Relaxed structures: InSe

Films of InSe with (110) faces were cut to different thicknesses. Each has the bulk's composition, and bare surfaces. The in-plane lattice was held at the bulk's, and all atoms relaxed.

The (110) surface of InSe (Fm-3m), 4.2 Å film, relaxed in PBE (GPAW):
4
Lattice="5.9088 0 0 0 4.1781 0 0 0 15.0951" pbc="T T F"
Se 0 2.089 6.325
In 2.954 2.089 6.932
In 0 0 8.163
Se 2.954 0 8.771

The (110) surface of InSe (Fm-3m), 6.3 Å film, relaxed in PBE (GPAW):
6
Lattice="5.9088 0 0 0 4.1781 0 0 0 17.1902" pbc="T T F"
In 2.954 2.089 6.561
Se 0 2.089 6.701
In 0 0 8.595
Se 2.954 0 8.595
Se 0 2.089 10.489
In 2.954 2.089 10.629

The (110) surface of InSe (Fm-3m), 8.4 Å film, relaxed in PBE (GPAW):
8
Lattice="5.9088 0 0 0 4.1781 0 0 0 19.2853" pbc="T T F"
In 2.954 2.089 6.31
Se 0 2.089 6.911
In 0 0 8.64
Se 2.954 0 8.633
In 2.954 2.089 10.645
Se 0 2.089 10.652
Se 2.954 0 12.374
In 0 0 12.975

The (110) surface of InSe (Fm-3m), 10.5 Å film, relaxed in PBE (GPAW):
10
Lattice="5.9088 0 0 0 4.1781 0 0 0 21.3803" pbc="T T F"
In 2.954 2.089 6.489
Se 0 2.089 6.744
In 0 0 8.53
Se 2.954 0 8.693
Se 0 2.089 10.69
In 2.954 2.089 10.69
Se 2.954 0 12.687
In 0 0 12.851
Se 0 2.089 14.636
In 2.954 2.089 14.892
